Computed properties of MgCdHgSe3 (Imm2)

MgCdHgSe3 was built from MgCdHgTe3 (Imm2; itself made from HgTe by substitution) by replacing Te by Se.

How was it computed?
Our DFT code relaxed the cell in r2SCAN, with our DFT code's soft PAW datasets, plane waves to 500 eV, Gaussian smearing of 0.02 eV. That geometry also served for the hybrid HSE06 (VASP).

Computing times, on virtual CPUs of a shared AMD EPYC server
Method | k-points | One run
r2SCAN (our DFT code) | 6×6×6 | 1.8 min on 1 CPU
r2SCAN (VASP) | 6×6×6 | not given
r2SCAN+rVV10 (VASP) | 6×6×6 | not given
rMGGAC (VASP) | 6×6×6 | not given
r2SCAN0 (VASP) | 3×3×3 | not given
HSE06 (VASP) | 3×3×3 | not given
One run is the wall time to compute the 6-atom cell from scratch, at fixed geometry with those k-points, plus any analysis of its bands, orbitals and charges, which differs between methods.

Spin-orbit coupling is left out of the properties listed below, though the crystal holds Hg. For the thermal conductivity, force constants were fitted to randomly displaced supercells, with k-meshes of their own, for the phonons' Boltzmann equation with three-phonon, four-phonon and isotope scattering. The crystal is perfect, ordered and at its 0 K volume, and conduction and scattering by electrons are left out. With r2SCAN or PBEsol, half of about 90 measured crystals came within a fifth and nine in ten within a factor of 2, not counting the softest and most anharmonic, for which no value is given. Heat that tunnels between modes is added, by Wigner's formula. A random alloy can conduct several times less than an ordered one, and tens of times less if its masses differ widely. A learned potential lacks long-range dipole forces, and is typically 10 to 25% from DFT.

Where are the atoms?
{"space_group": "Imm2 (No. 44)", "abc_angstrom": [4.32, 4.321, 18.119], "angles": [90, 90, 90], "sites": [["Mg", "2a", 0, 0, 0.667], ["Cd", "2a", 0, 0, 0.3306], ["Se", "2b", 0, 0.5, 0.2451], ["Se", "2b", 0.5, 0, 0.4155], ["Se", "2b", 0.5, 0, 0.0895], ["Hg", "2a", 0, 0, 0.0023]]}

What is known of its stability?
At 0 K, r2SCAN finds no imaginary vibration at the zone centre.

What does the calculation predict?
Property | Method and value
Band gap (eV) | r2SCAN gives 0.97, HSE06 gives 1.46
Formation energy (eV/atom) | r2SCAN gives −0.821
Volume per atom (Å³) | r2SCAN gives 28.19
Mean lattice thermal conductivity at 300 K (W/(m K)) | r2SCAN gives 1.40

In r2SCAN the gap is direct; the valence edge is mainly Se p. r2SCAN0 typically makes a semiconductor's gap 0.7 eV too wide. The hybrid r2SCAN0 in the program VASP disagrees on the band gap, giving 2.33 eV. PBEsol+D3(BJ) in the program GPAW disagrees on the band gap, giving 0.50 eV.